Relaxed structures: La2AgF8

Films of La2AgF8 with (010) faces were cut to different thicknesses. Each has the bulk's composition, and bare surfaces. Indices refer to the conventional cell of the ordered crystal (C2/m). The in-plane lattice was held at the bulk's, and all atoms relaxed.

La2AgF8 (C2/m), relaxed in PBEsol:
{"group": "C2/m", "cell": {"a": 7.56, "b": 11.282, "c": 4.43, "beta": 103.48}, "sites": [["Ag", "2a", 0, 0, 0], ["F", "4h", 0, 0.2668, 0.5], ["F", "4i", 0.1216, 0.5, 0.2717], ["F", "8j", 0.1841, 0.1406, 0.0586], ["La", "4g", 0, 0.3306, 0]]}

The (010) surface of La2AgF8 (C2/m), 5.6 Å film, relaxed in r2SCAN:
11
Lattice="4.4216 -0.0812 0 -1.8892 7.3305 0 0 0 18.2609" pbc="T T F"
F 2.211 -0.041 6.312
La 0 0 7.249
F 3.804 2.149 7.638
F -1.271 5.1 7.638
F 1.126 0.709 9.13
Ag -0.945 3.665 9.13
F 1.407 6.54 9.13
F 3.804 2.149 10.623
F -1.271 5.1 10.623
La 0 0 11.012
F 2.211 -0.041 11.949

The (010) surface of La2AgF8 (C2/m), 5.6 Å film, relaxed in PBEsol:
11
Lattice="4.4299 -0.0027 0 -1.7621 7.3521 0 0 0 18.2609" pbc="T T F"
F 2.215 -0.001 6.36
La 0 0 7.266
F 3.835 2.223 7.65
F -1.167 5.127 7.65
F 1.114 0.693 9.13
Ag -0.881 3.676 9.13
F 1.554 6.657 9.13
F 3.835 2.223 10.611
F -1.167 5.127 10.611
La 0 0 10.995
F 2.215 -0.001 11.901

The (010) surface of La2AgF8 (C2/m), 11.3 Å film, relaxed in r2SCAN:
22
Lattice="4.4216 -0.0812 0 -1.8892 7.3305 0 0 0 23.9025" pbc="T T F"
F 2.211 -0.041 6.385
La 0 0 7.315
F 3.74 2.164 7.569
F -1.207 5.085 7.569
Ag -0.945 3.665 9.047
F 1.073 0.806 9.174
F 1.459 6.443 9.174
F 3.582 2.205 10.654
F -1.05 5.044 10.654
La 0 0 11.131
F 2.211 -0.041 11.904
F 1.266 3.625 11.999
La -0.945 3.665 12.771
F -0.105 1.379 13.249
F 2.638 5.871 13.249
F 2.404 2.778 14.729
F 0.129 4.471 14.729
Ag 0 0 14.855
F -0.263 1.42 16.333
F 2.795 5.829 16.333
La -0.945 3.665 16.588
F 1.266 3.625 17.518

The (010) surface of La2AgF8 (C2/m), 11.3 Å film, relaxed in PBEsol:
22
Lattice="4.4299 -0.0027 0 -1.7621 7.3521 0 0 0 23.9025" pbc="T T F"
F 2.215 -0.001 6.453
La 0 0 7.351
F 3.778 2.24 7.595
F -1.11 5.109 7.595
Ag -0.881 3.676 9.059
F 1.06 0.79 9.192
F 1.608 6.56 9.192
F 3.657 2.303 10.667
F -0.989 5.046 10.667
La 0 0 11.134
F 2.215 -0.001 11.846
F 1.334 3.675 12.057
La -0.881 3.676 12.769
F -0.108 1.37 13.236
F 2.776 5.979 13.236
F 2.489 2.884 14.71
F 0.179 4.466 14.71
Ag 0 0 14.843
F -0.229 1.433 16.307
F 2.897 5.916 16.307
La -0.881 3.676 16.552
F 1.334 3.675 17.45

The (010) surface of La2AgF8 (C2/m), 16.9 Å film, relaxed in r2SCAN:
33
Lattice="4.4216 -0.0812 0 -1.8892 7.3305 0 0 0 29.5441" pbc="T T F"
F 2.211 -0.041 6.339
La 0 0 7.279
F 3.711 2.168 7.569
F -1.179 5.081 7.569
Ag -0.945 3.665 9.043
F 1.076 0.812 9.119
F 1.457 6.438 9.119
F 3.586 2.224 10.623
F -1.053 5.026 10.623
La 0 0 11.087
F 2.211 -0.041 11.844
F 1.266 3.625 12.039
La -0.945 3.665 12.831
F -0.067 1.386 13.153
F 2.599 5.864 13.153
Ag 0 0 14.772
F 2.477 2.688 14.772
F 0.055 4.561 14.772
F -0.067 1.386 16.391
F 2.599 5.864 16.391
La -0.945 3.665 16.713
F 1.266 3.625 17.505
F 2.211 -0.041 17.7
La 0 0 18.457
F 3.586 2.224 18.921
F -1.053 5.026 18.921
F 1.076 0.812 20.426
F 1.457 6.438 20.426
Ag -0.945 3.665 20.501
F 3.711 2.168 21.975
F -1.179 5.081 21.975
La 0 0 22.265
F 2.211 -0.041 23.205

The (010) surface of La2AgF8 (C2/m), 16.9 Å film, relaxed in PBEsol:
33
Lattice="4.4299 -0.0027 0 -1.7621 7.3521 0 0 0 29.5441" pbc="T T F"
F 2.215 -0.001 6.423
La 0 0 7.329
F 3.755 2.247 7.61
F -1.087 5.103 7.61
Ag -0.881 3.676 9.072
F 1.064 0.794 9.153
F 1.604 6.555 9.153
F 3.662 2.321 10.654
F -0.994 5.028 10.654
La 0 0 11.103
F 2.215 -0.001 11.803
F 1.334 3.675 12.123
La -0.881 3.676 12.849
F -0.072 1.377 13.156
F 2.74 5.973 13.156
Ag 0 0 14.772
F 2.565 2.789 14.772
F 0.103 4.56 14.772
F -0.072 1.377 16.388
F 2.74 5.973 16.388
La -0.881 3.676 16.695
F 1.334 3.675 17.421
F 2.215 -0.001 17.741
La 0 0 18.441
F 3.662 2.321 18.89
F -0.994 5.028 18.89
F 1.064 0.794 20.391
F 1.604 6.555 20.391
Ag -0.881 3.676 20.472
F 3.755 2.247 21.934
F -1.087 5.103 21.934
La 0 0 22.215
F 2.215 -0.001 23.121
